Relaxed structures: TiTaNbC3

Hydrostatic pressure was applied to TiTaNbC3. The atoms and the lattice relaxed at each pressure.

TiTaNbC3 (P-3m1), at 2 GPa, relaxed in PBEsol (VASP):
{"group": "P-3m1", "cell": {"a": 3.108, "c": 15.178}, "sites": [["C", "2c", 0, 0, 0.2453], ["C", "2d", "1/3", "2/3", 0.4159], ["C", "2d", "1/3", "2/3", 0.9162], ["Nb", "2d", "1/3", "2/3", 0.6703], ["Ta", "1a", 0, 0, 0], ["Ta", "1b", 0, 0, 0.5], ["Ti", "2d", "1/3", "2/3", 0.1658]]}

TiTaNbC3 (P-3m1), at 4 GPa, relaxed in PBEsol (VASP):
{"group": "P-3m1", "cell": {"a": 3.101, "c": 15.146}, "sites": [["C", "2c", 0, 0, 0.2452], ["C", "2d", "1/3", "2/3", 0.4158], ["C", "2d", "1/3", "2/3", 0.9161], ["Nb", "2d", "1/3", "2/3", 0.6703], ["Ta", "1a", 0, 0, 0], ["Ta", "1b", 0, 0, 0.5], ["Ti", "2d", "1/3", "2/3", 0.1658]]}

TiTaNbC3 (P-3m1), at 8 GPa, relaxed in PBEsol (VASP):
{"group": "P-3m1", "cell": {"a": 3.089, "c": 15.085}, "sites": [["C", "2c", 0, 0, 0.245], ["C", "2d", "1/3", "2/3", 0.4157], ["C", "2d", "1/3", "2/3", 0.916], ["Nb", "2d", "1/3", "2/3", 0.6704], ["Ta", "1a", 0, 0, 0], ["Ta", "1b", 0, 0, 0.5], ["Ti", "2d", "1/3", "2/3", 0.1657]]}
